Relaxed structures: Zn2SSe

Biaxial strain was applied to Zn2SSe in the (001) plane. Positive strain is tensile. The atoms and the rest of the lattice relaxed, so that the only stress is the imposed one.

Zn2SSe (P-4m2), -0.8% biaxial strain in the (001) plane, relaxed in PBEsol (VASP):
{"group": "P-4m2", "cell": {"a": 3.857, "c": 5.55}, "sites": [["S", "1b", 0.5, 0.5, 0], ["Se", "1d", 0, 0, 0.5], ["Zn", "2g", 0, 0.5, 0.2365]]}

Zn2SSe (P-4m2), -1.6% biaxial strain in the (001) plane, relaxed in PBEsol (VASP):
{"group": "P-4m2", "cell": {"a": 3.826, "c": 5.602}, "sites": [["S", "1b", 0.5, 0.5, 0], ["Se", "1d", 0, 0, 0.5], ["Zn", "2g", 0, 0.5, 0.2367]]}

Zn2SSe (P-4m2), -2.4% biaxial strain in the (001) plane, relaxed in PBEsol (VASP):
{"group": "P-4m2", "cell": {"a": 3.794, "c": 5.653}, "sites": [["S", "1b", 0.5, 0.5, 0], ["Se", "1d", 0, 0, 0.5], ["Zn", "2g", 0, 0.5, 0.2368]]}

Zn2SSe (P-4m2), -2.4% biaxial strain in the (001) plane, other dimensions held, relaxed in PBEsol (VASP):
{"group": "P-4m2", "cell": {"a": 3.794, "c": 5.498}, "sites": [["S", "1b", 0.5, 0.5, 0], ["Se", "1d", 0, 0, 0.5], ["Zn", "2g", 0, 0.5, 0.2363]]}
